Relaxed structures: NbAl3

In NbAl3, one Nb atom in 9 was replaced by Zn or As. All runs used one cell of 36 atoms, in which the atoms and the lattice relaxed.

Zn substituting for Nb in NbAl3 (I4/mmm), 1 in 9, relaxed in r2SCAN:
{"group": "I4/mmm", "cell": {"a": 11.574, "c": 8.501}, "sites": [["Al", "2b", 0, 0, 0.5], ["Al", "4d", 0, 0.5, 0.25], ["Al", "8h", 0.1673, 0.1673, 0], ["Al", "8j", 0, 0.3331, 0.5], ["Al", "16k", 0.1668, 0.3332, 0.25], ["Al", "16n", 0, 0.169, 0.2482], ["Nb", "8h", 0.1646, 0.1646, 0.5], ["Nb", "8i", 0, 0.3347, 0], ["Zn", "2a", 0, 0, 0]]}

Zn substituting for Nb in NbAl3 (I4/mmm), 1 in 9, relaxed in PBEsol:
{"group": "I4/mmm", "cell": {"a": 11.549, "c": 8.493}, "sites": [["Al", "2b", 0, 0, 0.5], ["Al", "4d", 0, 0.5, 0.25], ["Al", "8h", 0.1672, 0.1672, 0], ["Al", "8j", 0, 0.3331, 0.5], ["Al", "16k", 0.1668, 0.3332, 0.25], ["Al", "16n", 0, 0.1692, 0.2483], ["Nb", "8h", 0.1645, 0.1645, 0.5], ["Nb", "8i", 0, 0.3349, 0], ["Zn", "2a", 0, 0, 0]]}

Zn substituting for Nb in NbAl3 (I4/mmm), 1 in 9, relaxed in r2SCAN+SOC:
{"group": "I4/mmm", "cell": {"a": 11.575, "c": 8.499}, "sites": [["Al", "2b", 0, 0, 0.5], ["Al", "4d", 0, 0.5, 0.25], ["Al", "8h", 0.1674, 0.1674, 0], ["Al", "8j", 0, 0.3331, 0.5], ["Al", "16k", 0.1668, 0.3332, 0.25], ["Al", "16n", 0, 0.169, 0.2482], ["Nb", "8h", 0.1646, 0.1646, 0.5], ["Nb", "8i", 0, 0.3347, 0], ["Zn", "2a", 0, 0, 0]]}

Zn substituting for Nb in NbAl3 (I4/mmm), 1 in 9, relaxed in HSE06:
{"group": "I4/mmm", "cell": {"a": 11.567, "c": 8.516}, "sites": [["Al", "2b", 0, 0, 0.5], ["Al", "4d", 0, 0.5, 0.25], ["Al", "8h", 0.1683, 0.1683, 0], ["Al", "8j", 0, 0.3333, 0.5], ["Al", "16k", 0.1668, 0.3332, 0.25], ["Al", "16n", 0, 0.1693, 0.2489], ["Nb", "8h", 0.1644, 0.1644, 0.5], ["Nb", "8i", 0, 0.3345, 0], ["Zn", "2a", 0, 0, 0]]}

Zn substituting for Nb in NbAl3 (I4/mmm), 1 in 9, relaxed in HSEsol:
{"group": "I4/mmm", "cell": {"a": 11.507, "c": 8.472}, "sites": [["Al", "2b", 0, 0, 0.5], ["Al", "4d", 0, 0.5, 0.25], ["Al", "8h", 0.1682, 0.1682, 0], ["Al", "8j", 0, 0.3332, 0.5], ["Al", "16k", 0.1668, 0.3332, 0.25], ["Al", "16n", 0, 0.1692, 0.2489], ["Nb", "8h", 0.1645, 0.1645, 0.5], ["Nb", "8i", 0, 0.3346, 0], ["Zn", "2a", 0, 0, 0]]}

As substituting for Nb in NbAl3 (I4/mmm), 1 in 9, relaxed in r2SCAN:
{"group": "I4mm", "cell": {"a": 11.557, "c": 8.642}, "sites": [["Al", "2a", 0, 0, 0.4922], ["Al", "4b", 0, 0.5, 0.2529], ["Al", "8c", 0.1615, 0.1615, 0.0053], ["Al", "8d", 0, 0.1686, 0.2534], ["Al", "8d", 0, 0.176, 0.743], ["Al", "8d", 0, 0.3334, 0.496], ["Al", "16e", 0.1668, 0.3328, 0.2552], ["As", "2a", 0, 0, 0.9094], ["Nb", "8c", 0.1671, 0.1671, 0.5027], ["Nb", "8d", 0, 0.335, 0.0056]]}

As substituting for Nb in NbAl3 (I4/mmm), 1 in 9, relaxed in PBEsol:
{"group": "I4mm", "cell": {"a": 11.527, "c": 8.628}, "sites": [["Al", "2a", 0, 0, 0.4949], ["Al", "4b", 0, 0.5, 0.2526], ["Al", "8c", 0.1618, 0.1618, 0.005], ["Al", "8d", 0, 0.1683, 0.2531], ["Al", "8d", 0, 0.1757, 0.7429], ["Al", "8d", 0, 0.3334, 0.4962], ["Al", "16e", 0.1667, 0.3327, 0.2548], ["As", "2a", 0, 0, 0.9134], ["Nb", "8c", 0.167, 0.167, 0.5025], ["Nb", "8d", 0, 0.3352, 0.0054]]}

As substituting for Nb in NbAl3 (I4/mmm), 1 in 9, relaxed in r2SCAN+SOC:
{"group": "I4mm", "cell": {"a": 11.554, "c": 8.645}, "sites": [["Al", "2a", 0, 0, 0.4912], ["Al", "4b", 0, 0.5, 0.2522], ["Al", "8c", 0.1615, 0.1615, 0.005], ["Al", "8d", 0, 0.1685, 0.2529], ["Al", "8d", 0, 0.176, 0.7423], ["Al", "8d", 0, 0.3334, 0.4953], ["Al", "16e", 0.1668, 0.3328, 0.2546], ["As", "2a", 0, 0, 0.9089], ["Nb", "8c", 0.1671, 0.1671, 0.5023], ["Nb", "8d", 0, 0.335, 0.005]]}

As substituting for Nb in NbAl3 (I4/mmm), 1 in 9, relaxed in HSE06:
{"group": "I4mm", "cell": {"a": 11.54, "c": 8.656}, "sites": [["Al", "2a", 0, 0, 0.4927], ["Al", "4b", 0, 0.5, 0.2529], ["Al", "8c", 0.1617, 0.1617, 0.0054], ["Al", "8d", 0, 0.1685, 0.2536], ["Al", "8d", 0, 0.1762, 0.7428], ["Al", "8d", 0, 0.3334, 0.4958], ["Al", "16e", 0.1668, 0.3328, 0.2555], ["As", "2a", 0, 0, 0.9074], ["Nb", "8c", 0.1668, 0.1668, 0.5023], ["Nb", "8d", 0, 0.335, 0.0057]]}

As substituting for Nb in NbAl3 (I4/mmm), 1 in 9, relaxed in HSEsol:
{"group": "I4mm", "cell": {"a": 11.483, "c": 8.61}, "sites": [["Al", "2a", 0, 0, 0.4926], ["Al", "4b", 0, 0.5, 0.2524], ["Al", "8c", 0.1617, 0.1617, 0.0045], ["Al", "8d", 0, 0.1685, 0.2531], ["Al", "8d", 0, 0.1761, 0.7422], ["Al", "8d", 0, 0.3334, 0.4955], ["Al", "16e", 0.1667, 0.3328, 0.2548], ["As", "2a", 0, 0, 0.9078], ["Nb", "8c", 0.1669, 0.1669, 0.5018], ["Nb", "8d", 0, 0.3351, 0.0051]]}
